Relaxed structures: TiMo3Se4Te4

Biaxial strain was applied to TiMo3Se4Te4 in the (0001) plane. Positive strain is tensile. Indices refer to the conventional cell of the ordered crystal (P3m1). The atoms and the rest of the lattice relaxed, so that the only stress is the imposed one.

TiMo3Se4Te4 (P3m1), -2% biaxial strain in the (0001) plane, relaxed in PBE+D3(BJ) (GPAW):
{"group": "P3m1", "cell": {"a": 3.34, "c": 26.547}, "sites": [["Mo", "1a", 0, 0, 0.869], ["Mo", "1c", "2/3", "1/3", 0.1186], ["Mo", "1c", "2/3", "1/3", 0.6337], ["Se", "1a", 0, 0, 0.6951], ["Se", "1c", "2/3", "1/3", 0.4468], ["Se", "1c", "2/3", "1/3", 0.8068], ["Se", "1c", "2/3", "1/3", 0.9312], ["Te", "1a", 0, 0, 0.0479], ["Te", "1a", 0, 0, 0.1894], ["Te", "1a", 0, 0, 0.5624], ["Te", "1c", "2/3", "1/3", 0.3119], ["Ti", "1a", 0, 0, 0.3871]]}

TiMo3Se4Te4 (P3m1), -1% biaxial strain in the (0001) plane, relaxed in PBE+D3(BJ) (GPAW):
{"group": "P3m1", "cell": {"a": 3.374, "c": 26.427}, "sites": [["Mo", "1a", 0, 0, 0.8689], ["Mo", "1c", "2/3", "1/3", 0.1186], ["Mo", "1c", "2/3", "1/3", 0.6339], ["Se", "1a", 0, 0, 0.6951], ["Se", "1c", "2/3", "1/3", 0.4464], ["Se", "1c", "2/3", "1/3", 0.8069], ["Se", "1c", "2/3", "1/3", 0.931], ["Te", "1a", 0, 0, 0.0482], ["Te", "1a", 0, 0, 0.1892], ["Te", "1a", 0, 0, 0.5628], ["Te", "1c", "2/3", "1/3", 0.3122], ["Ti", "1a", 0, 0, 0.3869]]}

TiMo3Se4Te4 (P3m1), +1% biaxial strain in the (0001) plane, relaxed in PBE+D3(BJ) (GPAW):
{"group": "P3m1", "cell": {"a": 3.442, "c": 26.169}, "sites": [["Mo", "1a", 0, 0, 0.8691], ["Mo", "1c", "2/3", "1/3", 0.1185], ["Mo", "1c", "2/3", "1/3", 0.634], ["Se", "1a", 0, 0, 0.6948], ["Se", "1c", "2/3", "1/3", 0.4457], ["Se", "1c", "2/3", "1/3", 0.8073], ["Se", "1c", "2/3", "1/3", 0.931], ["Te", "1a", 0, 0, 0.0485], ["Te", "1a", 0, 0, 0.1886], ["Te", "1a", 0, 0, 0.5632], ["Te", "1c", "2/3", "1/3", 0.3125], ["Ti", "1a", 0, 0, 0.3867]]}

TiMo3Se4Te4 (P3m1), +2% biaxial strain in the (0001) plane, relaxed in PBE+D3(BJ) (GPAW):
{"group": "P3m1", "cell": {"a": 3.476, "c": 26.024}, "sites": [["Mo", "1a", 0, 0, 0.8694], ["Mo", "1c", "2/3", "1/3", 0.1185], ["Mo", "1c", "2/3", "1/3", 0.634], ["Se", "1a", 0, 0, 0.6947], ["Se", "1c", "2/3", "1/3", 0.4451], ["Se", "1c", "2/3", "1/3", 0.8076], ["Se", "1c", "2/3", "1/3", 0.9312], ["Te", "1a", 0, 0, 0.0488], ["Te", "1a", 0, 0, 0.1886], ["Te", "1a", 0, 0, 0.5633], ["Te", "1c", "2/3", "1/3", 0.3125], ["Ti", "1a", 0, 0, 0.3863]]}

TiMo3Se4Te4 (P3m1), +2% biaxial strain in the (0001) plane, other dimensions held, relaxed in PBE+D3(BJ) (GPAW):
{"group": "P3m1", "cell": {"a": 3.476, "c": 26.306}, "sites": [["Mo", "1a", 0, 0, 0.8692], ["Mo", "1c", "2/3", "1/3", 0.1185], ["Mo", "1c", "2/3", "1/3", 0.634], ["Se", "1a", 0, 0, 0.6941], ["Se", "1c", "2/3", "1/3", 0.4448], ["Se", "1c", "2/3", "1/3", 0.8081], ["Se", "1c", "2/3", "1/3", 0.9305], ["Te", "1a", 0, 0, 0.0494], ["Te", "1a", 0, 0, 0.1879], ["Te", "1a", 0, 0, 0.564], ["Te", "1c", "2/3", "1/3", 0.3132], ["Ti", "1a", 0, 0, 0.3865]]}
